Relaxed structures: Cd3S2Se

In Cd3S2Se, one Se atom in 6 (site 1 of 2) was replaced by As or Br. All runs used one cell of 36 atoms, in which the atoms and the lattice relaxed.

Cd3S2Se (P3m1), relaxed in r2SCAN (VASP):
{"group": "P3m1", "cell": {"a": 4.225, "c": 20.64}, "sites": [["Cd", "1a", 0, 0, 0.1621], ["Cd", "1a", 0, 0, 0.4996], ["Cd", "1a", 0, 0, 0.8379], ["Cd", "1c", "2/3", "1/3", 0], ["Cd", "1c", "2/3", "1/3", 0.3238], ["Cd", "1c", "2/3", "1/3", 0.6758], ["S", "1a", 0, 0, 0.0383], ["S", "1a", 0, 0, 0.7141], ["S", "1c", "2/3", "1/3", 0.2003], ["S", "1c", "2/3", "1/3", 0.8762], ["Se", "1a", 0, 0, 0.371], ["Se", "1c", "2/3", "1/3", 0.5468]]}

As substituting for Se (site 1 of 2) in Cd3S2Se (P3m1), 1 in 6, relaxed in r2SCAN (VASP):
{"group": "P31m", "cell": {"a": 7.287, "c": 20.768}, "sites": [["As", "1a", 0, 0, 0.3738], ["Cd", "1a", 0, 0, 0.1621], ["Cd", "1a", 0, 0, 0.4978], ["Cd", "1a", 0, 0, 0.8374], ["Cd", "2b", "1/3", "2/3", 0.1609], ["Cd", "2b", "1/3", "2/3", 0.4994], ["Cd", "2b", "1/3", "2/3", 0.8381], ["Cd", "3c", 0, 0.666, 0.6761], ["Cd", "3c", 0, 0.6673, 0.9996], ["Cd", "3c", 0, 0.6764, 0.3229], ["S", "1a", 0, 0, 0.0389], ["S", "1a", 0, 0, 0.7144], ["S", "2b", "1/3", "2/3", 0.038], ["S", "2b", "1/3", "2/3", 0.7151], ["S", "3c", 0, 0.6653, 0.2001], ["S", "3c", 0, 0.6671, 0.8766], ["Se", "2b", "1/3", "2/3", 0.3707], ["Se", "3c", 0, 0.6665, 0.5479]]}

As substituting for Se (site 1 of 2) in Cd3S2Se (P3m1), 1 in 6, relaxed in PBE (VASP):
{"group": "P31m", "cell": {"a": 7.351, "c": 20.969}, "sites": [["As", "1a", 0, 0, 0.3737], ["Cd", "1a", 0, 0, 0.1617], ["Cd", "1a", 0, 0, 0.4978], ["Cd", "1a", 0, 0, 0.8374], ["Cd", "2b", "1/3", "2/3", 0.1607], ["Cd", "2b", "1/3", "2/3", 0.4996], ["Cd", "2b", "1/3", "2/3", 0.8381], ["Cd", "3c", 0, 0.6659, 0.6762], ["Cd", "3c", 0, 0.6672, 0.9995], ["Cd", "3c", 0, 0.6761, 0.3227], ["S", "1a", 0, 0, 0.0387], ["S", "1a", 0, 0, 0.7146], ["S", "2b", "1/3", "2/3", 0.038], ["S", "2b", "1/3", "2/3", 0.7153], ["S", "3c", 0, 0.6654, 0.2], ["S", "3c", 0, 0.667, 0.8767], ["Se", "2b", "1/3", "2/3", 0.3708], ["Se", "3c", 0, 0.6667, 0.548]]}

Br substituting for Se (site 1 of 2) in Cd3S2Se (P3m1), 1 in 6, relaxed in r2SCAN (VASP):
{"group": "P31m", "cell": {"a": 7.341, "c": 20.867}, "sites": [["Br", "1a", 0, 0, 0.3732], ["Cd", "1a", 0, 0, 0.1588], ["Cd", "1a", 0, 0, 0.5147], ["Cd", "1a", 0, 0, 0.8376], ["Cd", "2b", "1/3", "2/3", 0.1579], ["Cd", "2b", "1/3", "2/3", 0.502], ["Cd", "2b", "1/3", "2/3", 0.8386], ["Cd", "3c", 0, 0.3328, 0.998], ["Cd", "3c", 0, 0.3346, 0.6792], ["Cd", "3c", 0, 0.3576, 0.3182], ["S", "1a", 0, 0, 0.0368], ["S", "1a", 0, 0, 0.7142], ["S", "2b", "1/3", "2/3", 0.0361], ["S", "2b", "1/3", "2/3", 0.7154], ["S", "3c", 0, 0.3328, 0.8754], ["S", "3c", 0, 0.333, 0.1985], ["Se", "2b", "1/3", "2/3", 0.3734], ["Se", "3c", 0, 0.3386, 0.5494]]}

Br substituting for Se (site 1 of 2) in Cd3S2Se (P3m1), 1 in 6, relaxed in PBE (VASP):
{"group": "P31m", "cell": {"a": 7.407, "c": 21.074}, "sites": [["Br", "1a", 0, 0, 0.6276], ["Cd", "1a", 0, 0, 0.1623], ["Cd", "1a", 0, 0, 0.4847], ["Cd", "1a", 0, 0, 0.841], ["Cd", "2b", "1/3", "2/3", 0.1612], ["Cd", "2b", "1/3", "2/3", 0.4982], ["Cd", "2b", "1/3", "2/3", 0.8423], ["Cd", "3c", 0, 0.6414, 0.6823], ["Cd", "3c", 0, 0.6653, 0.3207], ["Cd", "3c", 0, 0.6673, 0.0019], ["S", "1a", 0, 0, 0.2856], ["S", "1a", 0, 0, 0.9628], ["S", "2b", "1/3", "2/3", 0.2843], ["S", "2b", "1/3", "2/3", 0.9637], ["S", "3c", 0, 0.6668, 0.8017], ["S", "3c", 0, 0.6672, 0.1242], ["Se", "2b", "1/3", "2/3", 0.6271], ["Se", "3c", 0, 0.661, 0.4507]]}
